Relaxed structures: CrMnAs

In CrMnAs, every Cr atom was replaced by Li, Mo or W. Each began in the structure of CrMnAs, and the atoms and the lattice relaxed within its symmetry.

CrMnAs (P4/nmm), spin-polarized, relaxed in PBEsol (VASP) (doubtful):
{"group": "P4/nmm", "origin": 2, "cell": {"a": 3.581, "c": 6.095}, "sites": [["As", "2c", 0.25, 0.25, 0.2843], ["Cr", "2a", 0.25, 0.75, 0], ["Mn", "2c", 0.25, 0.25, 0.6876]]}

CrMnAs (P4/nmm), spin-polarized, relaxed in revTPSS (VASP) (doubtful):
{"group": "P4/nmm", "origin": 2, "cell": {"a": 3.724, "c": 5.981}, "sites": [["As", "2c", 0.25, 0.25, 0.273], ["Cr", "2a", 0.25, 0.75, 0], ["Mn", "2c", 0.25, 0.25, 0.6961]]}

LiMnAs (P4/nmm), spin-polarized, not the ground state, relaxed in PBEsol (VASP):
{"group": "P4/nmm", "origin": 2, "cell": {"a": 3.427, "c": 6.817}, "sites": [["As", "2c", 0.25, 0.25, 0.2703], ["Li", "2a", 0.25, 0.75, 0], ["Mn", "2c", 0.25, 0.25, 0.6197]]}

LiMnAs (P4/nmm), spin-polarized, not the ground state, relaxed in revTPSS (VASP):
{"group": "P4/nmm", "origin": 2, "cell": {"a": 3.423, "c": 6.895}, "sites": [["As", "2c", 0.25, 0.25, 0.2656], ["Li", "2a", 0.25, 0.75, 0], ["Mn", "2c", 0.25, 0.25, 0.6166]]}

MoMnAs (P4/nmm), spin-polarized, not the ground state, relaxed in revTPSS (VASP) (doubtful):
{"group": "P4/nmm", "origin": 2, "cell": {"a": 3.78, "c": 6.493}, "sites": [["As", "2c", 0.25, 0.25, 0.2888], ["Mn", "2c", 0.25, 0.25, 0.6711], ["Mo", "2a", 0.25, 0.75, 0]]}

WMnAs (P4/nmm), spin-polarized, not the ground state, unstable to distortion according to a learned potential, relaxed in PBEsol (VASP):
{"group": "P4/nmm", "origin": 2, "cell": {"a": 3.784, "c": 6.358}, "sites": [["As", "2c", 0.25, 0.25, 0.3014], ["Mn", "2c", 0.25, 0.25, 0.687], ["W", "2a", 0.25, 0.75, 0]]}

WMnAs (P4/nmm), spin-polarized, not the ground state, unstable to distortion according to a learned potential, relaxed in revTPSS (VASP):
{"group": "P4/nmm", "origin": 2, "cell": {"a": 3.812, "c": 6.425}, "sites": [["As", "2c", 0.25, 0.25, 0.2942], ["Mn", "2c", 0.25, 0.25, 0.6814], ["W", "2a", 0.25, 0.75, 0]]}

LiMnAs (P4/nmm), held on the lattice of CrMnAs, spin-polarized, relaxed in PBEsol (VASP):
{"group": "P4/nmm", "origin": 2, "cell": {"a": 3.581, "c": 6.096}, "sites": [["As", "2c", 0.25, 0.25, 0.2659], ["Li", "2a", 0.25, 0.75, 0], ["Mn", "2c", 0.25, 0.25, 0.642]]}

LiMnAs (P4/nmm), held on the lattice of CrMnAs, spin-polarized, relaxed in revTPSS (VASP) (doubtful):
{"group": "P4/nmm", "origin": 2, "cell": {"a": 3.724, "c": 5.981}, "sites": [["As", "2c", 0.25, 0.25, 0.2628], ["Li", "2a", 0.25, 0.75, 0], ["Mn", "2c", 0.25, 0.25, 0.6628]]}
